Crystal record: Al4P3As (Pm)

This crystal was built from Al4P3As (Amm2; itself made from AlP by substitution) by rearranging the P and As atoms into a pattern of space group Pm.

GPAW relaxed the cell in PBEsol, with GPAW's PBE PAW data sets, plane waves to 350 eV, Gaussian smearing of 0.02 eV. That geometry also served for the hybrid HSE06@PBE (GPAW). A copy was also relaxed with the machine-learned potential PET-OMat-S.

Computing times, on virtual CPUs of a shared server
Method | k-points | One run
PBEsol (GPAW) | 7×3×3 | 2.6 min on 2 CPUs
HSE06@PBE (GPAW) | 4×2×2 | 3.7 min on 2 CPUs
PET-OMat-S | n/a | under 1 s on 1 CPU
One run is the wall time to compute the 16-atom cell from scratch, at fixed geometry with those k-points, plus any analysis of its bands, orbitals and charges, which differs between methods.

The formation energy's elemental references include orthorhombic P.

The crystal is monoclinic, Pm (No. 6), with a = 9.570 Å, b = 3.909 Å, c = 9.573 Å, β = 109.5°. Its sites are Al 1a (0.994, 0, 0.997), 1b (0.131, 1/2, 0.372), 1a (0.245, 0, 0.744), 1b (0.362, 1/2, 0.112), 1a (0.499, 0, 0.503), 1b (0.619, 1/2, 0.871), 1a (0.746, 0, 0.240), 1b (0.872, 1/2, 0.629); P 1b (0.117, 1/2, 0.119), 1b (0.368, 1/2, 0.867), 1b (0.623, 1/2, 0.625), 1a (0.744, 0, 0.992), 1a (0.997, 0, 0.750), 1a (0.250, 0, 0.497); As 1b (0.876, 1/2, 0.374), 1a (0.493, 0, 0.245).

At 0 K, PET-OMat-S finds no imaginary vibration in a supercell of 64 atoms.

Method | Band gap (eV) | Formation energy (eV/atom) | Volume per atom (Å³) | Bulk modulus (GPa)
PBEsol | 1.32 | −0.538 | 21.10 | n/a
HSE06@PBE | 2.15 | n/a | n/a | n/a
PET-OMat-S | n/a | −0.588 | 21.50 | 79

In PBEsol the gap is direct; the valence edge is mainly As p and P p; the conduction edge is mainly Al p and P s.